Relaxed structures: TiB

Films of TiB with (001) faces were cut to different thicknesses. Each has the bulk's composition, and bare surfaces. The in-plane lattice was held at the bulk's, and all atoms relaxed.

The (001) surface of TiB (Pnma), 6.9 Å film, relaxed in PBE (VASP):
12
Lattice="6.1144 0 0 0 3.0525 0 0 0 18.6842" pbc="T T F"
Ti 1.871 2.289 6.484
B 0.306 0.763 6.815
B 5.96 2.289 7.478
Ti 4.152 0.763 7.612
Ti 1.11 0.763 8.887
B 2.867 2.289 8.881
B 3.248 0.763 9.803
Ti 5.004 2.289 9.798
Ti 1.962 2.289 11.072
B 0.154 0.763 11.206
B 5.808 2.289 11.87
Ti 4.243 0.763 12.2
